Relaxed structures: LaPtNiSi2

In LaPtNiSi2, every La atom was replaced by Sc, Sm or Lu. Each began in the structure of LaPtNiSi2, and the atoms and the lattice relaxed within its symmetry.

ScPtNiSi2 (I4mm), held on the lattice of LaPtNiSi2, relaxed in PBEsol (VASP):
{"group": "I4mm", "cell": {"a": 4.169, "c": 9.804}, "sites": [["Ni", "2a", 0, 0, 0.3645], ["Pt", "2a", 0, 0, 0.6268], ["Sc", "2a", 0, 0, 0.994], ["Si", "4b", 0, 0.5, 0.2573]]}
